Relaxed structures: FePtNi

The outermost plane of Fe on both faces of a (100) film of FePtNi was replaced by Mn, Co or Pd. The film has 24 atoms in its cell. They relaxed, at the in-plane lattice that an earlier step gave it.

A (100) film of FePtNi, about 8 Å thick (on the ordered crystal's own axes), spin-polarized, relaxed in PBEsol:
24
Lattice="4.5434 0 0 0 7.7782 0 0 0 19.3399" pbc="T T F"
Ni 3.033 0.06 6.546
Pt 0.782 1.241 6.47
Pt 3.051 2.709 6.473
Fe 0.77 3.909 6.579
Fe 3.085 5.31 6.581
Ni 0.812 6.473 6.564
Fe 1.582 0.01 8.585
Fe 3.875 1.427 8.557
Ni 1.569 2.58 8.577
Ni 3.828 3.946 8.578
Pt 1.558 5.142 8.652
Pt 3.836 6.609 8.655
Pt 2.395 1.253 10.688
Pt 0.116 2.719 10.685
Ni 0.124 0.057 10.762
Fe 2.371 3.899 10.755
Fe 0.077 5.317 10.783
Ni 2.383 6.469 10.763
Fe 3.183 0.02 12.761
Fe 0.868 1.421 12.759
Ni 3.14 2.584 12.775
Ni 0.92 3.949 12.794
Pt 3.171 5.13 12.87
Pt 0.902 6.598 12.867

A (100) film of FePtNi, about 8 Å thick (on the ordered crystal's own axes), with Mn for the outermost Fe, spin-polarized, relaxed in PBEsol:
24
Lattice="4.5434 0 0 0 7.7782 0 0 0 19.4022" pbc="T T F"
Pt 0.777 1.237 6.498
Pt 3.044 2.672 6.497
Mn 0.764 3.881 6.53
Mn 3.052 5.354 6.499
Ni 3.034 0.087 6.578
Ni 0.786 6.524 6.588
Fe 1.577 0.004 8.63
Fe 3.878 1.42 8.607
Ni 1.595 2.57 8.631
Ni 3.807 3.929 8.63
Pt 1.541 5.139 8.66
Pt 3.826 6.599 8.686
Pt 2.412 1.25 10.742
Pt 0.127 2.71 10.716
Ni 0.145 0.04 10.772
Fe 2.376 3.893 10.772
Fe 0.075 5.309 10.796
Ni 2.357 6.459 10.771
Ni 3.166 2.635 12.814
Ni 0.919 3.976 12.824
Mn 0.901 1.465 12.903
Pt 3.176 5.127 12.904
Pt 0.909 6.561 12.905
Mn 3.189 7.77 12.872

A (100) film of FePtNi, about 8 Å thick (on the ordered crystal's own axes), with Co for the outermost Fe, spin-polarized, relaxed in PBEsol:
24
Lattice="4.5434 0 0 0 7.7782 0 0 0 19.4022" pbc="T T F"
Pt 0.792 1.265 6.523
Pt 3.058 2.705 6.535
Ni 3.042 0.043 6.586
Co 0.773 3.933 6.641
Co 3.131 5.26 6.642
Ni 0.817 6.485 6.606
Fe 1.589 0.02 8.617
Fe 3.862 1.418 8.604
Ni 1.568 2.586 8.627
Ni 3.85 3.946 8.627
Pt 1.581 5.152 8.678
Pt 3.852 6.603 8.675
Pt 2.372 1.263 10.724
Pt 0.101 2.714 10.727
Ni 0.103 0.057 10.775
Fe 2.364 3.909 10.785
Fe 0.091 5.307 10.798
Ni 2.385 6.475 10.775
Co 3.18 0.044 12.761
Co 0.822 1.371 12.76
Ni 3.136 2.596 12.796
Ni 0.91 3.932 12.816
Pt 3.16 5.154 12.88
Pt 0.894 6.594 12.867

A (100) film of FePtNi, about 8 Å thick (on the ordered crystal's own axes), with Pd for the outermost Fe, spin-polarized, relaxed in PBEsol:
24
Lattice="4.5434 0 0 0 7.7782 0 0 0 19.4022" pbc="T T F"
Pd 0.789 3.94 6.449
Pd 3.072 5.318 6.439
Pt 0.79 1.234 6.518
Pt 3.064 2.593 6.514
Ni 3.041 0.072 6.592
Ni 0.806 6.554 6.6
Fe 1.572 0.011 8.634
Fe 3.87 1.417 8.619
Ni 1.592 2.573 8.639
Ni 3.816 3.932 8.653
Pt 1.557 5.16 8.717
Pt 3.841 6.612 8.693
Ni 0.137 0.043 10.749
Pt 2.395 1.271 10.685
Pt 0.112 2.723 10.709
Fe 2.381 3.901 10.768
Fe 0.083 5.307 10.783
Ni 2.361 6.462 10.763
Ni 3.147 2.665 12.802
Ni 0.912 3.962 12.81
Pt 3.163 5.123 12.884
Pt 0.889 6.482 12.889
Pd 3.164 0.051 12.953
Pd 0.881 1.429 12.963
